Relaxed structures: W2Si3C5

In W2Si3C5, one Si atom in 12 (site 2 of 3) was replaced by B or In. All runs used one cell of 40 atoms, in which the atoms and the lattice relaxed.

B substituting for Si (site 2 of 3) in W2Si3C5 (R3m), 1 in 12, relaxed in PBEsol (Quantum ESPRESSO):
{"group": "R3m", "cell": {"a": 6.156, "c": 40.368}, "sites": [["B", "3a", 0, 0, 0.7436], ["C", "3a", 0, 0, 0.003], ["C", "3a", 0, 0, 0.1959], ["C", "3a", 0, 0, 0.3974], ["C", "3a", 0, 0, 0.6067], ["C", "3a", 0, 0, 0.7862], ["C", "9b", 0.0006, 0.5003, 0.1986], ["C", "9b", 0.0008, 0.5004, 0.6065], ["C", "9b", 0.0188, 0.5094, 0.3985], ["C", "9b", 0.1668, 0.3336, 0.3355], ["C", "9b", 0.1715, 0.343, 0.1257], ["Si", "3a", 0, 0, 0.3504], ["Si", "3a", 0, 0, 0.9557], ["Si", "9b", 0.0005, 0.5002, 0.9552], ["Si", "9b", 0.0008, 0.5004, 0.7448], ["Si", "9b", 0.0025, 0.5013, 0.3514], ["W", "3a", 0, 0, 0.1473], ["W", "3a", 0, 0, 0.5552], ["W", "9b", 0.1702, 0.3404, 0.888], ["W", "9b", 0.1756, 0.3512, 0.482]]}

In substituting for Si (site 2 of 3) in W2Si3C5 (R3m), 1 in 12, relaxed in PBEsol (Quantum ESPRESSO):
{"group": "R3m", "cell": {"a": 6.254, "c": 40.694}, "sites": [["C", "3a", 0, 0, 0.1986], ["C", "3a", 0, 0, 0.3939], ["C", "3a", 0, 0, 0.6032], ["C", "3a", 0, 0, 0.805], ["C", "3a", 0, 0, 0.9999], ["C", "9b", 0.0002, 0.5001, 0.9986], ["C", "9b", 0.0005, 0.5003, 0.3939], ["C", "9b", 0.0043, 0.5021, 0.2085], ["C", "9b", 0.0077, 0.5038, 0.7992], ["C", "9b", 0.0261, 0.513, 0.6046], ["In", "3a", 0, 0, 0.252], ["Si", "3a", 0, 0, 0.0459], ["Si", "3a", 0, 0, 0.6503], ["Si", "9b", 0.0001, 0.5001, 0.0454], ["Si", "9b", 0.0029, 0.5014, 0.6505], ["Si", "9b", 0.1686, 0.3371, 0.5894], ["W", "3a", 0, 0, 0.4457], ["W", "3a", 0, 0, 0.8533], ["W", "9b", 0.0161, 0.508, 0.445], ["W", "9b", 0.173, 0.3459, 0.1823]]}
